Relaxed structures: ZrGa8

In ZrGa8, every Ga atom was replaced by Al or In. Each began in the structure of ZrGa8, and the atoms and the lattice relaxed within its symmetry.

ZrAl8 (I4/mmm), held on the lattice of ZrGa8, relaxed in PBE (VASP):
{"group": "I4/mmm", "cell": {"a": 9.138, "c": 3.942}, "sites": [["Al", "8h", 0.1686, 0.1686, 0.5], ["Al", "8i", 0, 0.3343, 0], ["Zr", "2a", 0, 0, 0]]}
